Relaxed structures: Ba3Sc2Bi4

Films of Ba3Sc2Bi4 were cut with (010) or (110) faces. Each has the bulk's composition, and bare surfaces. Indices refer to the conventional cell of the ordered crystal (C2/m). The in-plane lattice was held at the bulk's, and all atoms relaxed.

Ba3Sc2Bi4 (C2/m), relaxed in HSE06:
{"group": "C2/m", "cell": {"a": 15.794, "b": 4.94, "c": 10.777, "beta": 122.16}, "sites": [["Ba", "2a", 0, 0, 0], ["Ba", "4i", 0.1343, 0.5, 0.7368], ["Bi", "4i", 0.0984, 0, 0.407], ["Bi", "4i", 0.1804, 0.5, 0.0939], ["Sc", "4i", 0.1858, 0.5, 0.3573]]}

The (010) surface of Ba3Sc2Bi4 (C2/m), 9.9 Å film, relaxed in HSE06:
36
Lattice="13.5727 0.146 0 -1.9914 10.5932 0 0 0 20.3933" pbc="T T F"
Bi 2.371 1.014 6.154
Bi 9.21 9.725 6.154
Sc 10.404 1.721 6.57
Ba 5.791 5.37 6.649
Sc 1.177 9.018 6.57
Bi 7.64 2.282 6.691
Bi 3.941 8.457 6.691
Ba 1.116 4.068 7.023
Ba 10.465 6.671 7.023
Ba 0 0 8.61
Ba 4.819 1.147 8.738
Ba 6.763 9.592 8.738
Bi 11.598 3.414 8.781
Bi -0.017 7.325 8.781
Sc 8.585 3.588 9.085
Sc 2.996 7.152 9.085
Bi 3.658 4.408 9.174
Bi 7.923 6.331 9.174
Bi 2.132 0.962 11.22
Bi 9.449 9.777 11.22
Sc 10.778 1.928 11.309
Sc 0.803 8.811 11.309
Bi 7.766 2.102 11.613
Bi 3.816 8.637 11.613
Ba 0.972 4.223 11.656
Ba 10.609 6.516 11.656
Ba 5.791 5.37 11.784
Ba 4.674 1.301 13.37
Ba 6.907 9.438 13.37
Ba 0 0 13.744
Bi 11.723 3.233 13.702
Bi -0.142 7.506 13.702
Sc 8.959 3.794 13.823
Sc 2.622 6.945 13.823
Bi 3.419 4.355 14.239
Bi 8.162 6.384 14.239

The (110) surface of Ba3Sc2Bi4 (C2/m), 13.8 Å film, relaxed in HSE06:
27
Lattice="8.2738 0.0642 0 -2.8655 9.2594 0 0 0 25.6053" pbc="T T F"
Bi -1.57 9.141 6.399
Ba 2.139 3.239 6.86
Sc 5.666 6.744 6.957
Bi -0.894 4.578 7.927
Ba 6.631 0.963 8.092
Bi 3.18 6.534 8.586
Bi 3.698 2.08 9.627
Sc 5.088 4.534 9.709
Ba -0.344 8.08 9.715
Bi -0.175 0.631 11.226
Ba 1.036 3.922 11.22
Sc 3.945 7.473 11.314
Bi 5.853 5.485 12.454
Ba 5.146 1.786 12.803
Bi 1.574 7.346 13.151
Sc 3.482 5.358 14.291
Bi 2.194 2.876 14.379
Ba -1.883 8.845 14.385
Ba -0.503 4.687 15.89
Sc 2.339 8.297 15.897
Bi 6.594 1.491 15.979
Bi 4.247 6.297 17.019
Ba 3.662 2.608 17.513
Bi 0.047 8.189 17.678
Sc 1.761 6.087 18.648
Ba 8.154 0.333 18.745
Bi 0.723 3.626 19.207

The (110) surface of Ba3Sc2Bi4 (C2/m), 13.8 Å film, relaxed in PBEsol:
27
Lattice="7.999 -0.0001 0 -2.8414 9.1255 0 0 0 25.6053" pbc="T T F"
Bi -1.476 8.957 6.491
Ba 2.184 3.14 6.855
Sc 5.428 6.495 6.936
Bi -0.829 4.441 7.898
Ba 6.426 0.843 8.109
Bi 3.001 6.345 8.623
Bi 3.553 1.928 9.665
Sc 4.933 4.375 9.731
Ba -0.423 7.82 9.772
Bi -0.144 0.651 11.237
Ba 1.033 3.893 11.203
Sc 3.723 7.304 11.32
Bi 5.683 5.37 12.429
Ba 4.962 1.716 12.803
Bi 1.399 7.189 13.176
Sc 3.359 5.254 14.285
Bi 2.069 2.782 14.368
Ba -1.95 8.665 14.403
Ba -0.493 4.739 15.833
Bi 6.37 1.504 15.94
Sc 2.149 8.183 15.875
Bi 4.081 6.213 16.982
Ba 3.498 2.59 17.496
Bi -0.088 8.118 17.707
Sc 1.654 6.063 18.669
Ba 7.74 0.293 18.75
Bi 0.559 3.602 19.114

The (110) surface of Ba3Sc2Bi4 (C2/m), 13.8 Å film, relaxed in r2SCAN:
27
Lattice="8.2876 0.0745 0 -2.8588 9.2693 0 0 0 25.6053" pbc="T T F"
Bi -1.552 9.145 6.394
Ba 2.151 3.247 6.842
Sc 5.689 6.738 6.914
Bi -0.888 4.573 7.923
Ba 6.644 0.971 8.071
Bi 3.217 6.557 8.571
Bi 3.712 2.09 9.62
Sc 5.103 4.545 9.703
Ba -0.327 8.085 9.7
Bi -0.179 0.625 11.217
Ba 1.036 3.925 11.221
Sc 3.954 7.485 11.308
Bi 5.862 5.494 12.45
Ba 5.157 1.795 12.803
Bi 1.593 7.365 13.155
Sc 3.501 5.374 14.297
Bi 2.205 2.89 14.389
Ba -1.868 8.859 14.385
Ba -0.506 4.7 15.905
Sc 2.352 8.314 15.902
Bi 6.602 1.5 15.985
Bi 4.238 6.301 17.034
Ba 3.67 2.618 17.534
Bi 0.055 8.211 17.683
Sc 1.766 6.121 18.691
Ba 8.163 0.343 18.764
Bi 0.719 3.64 19.211
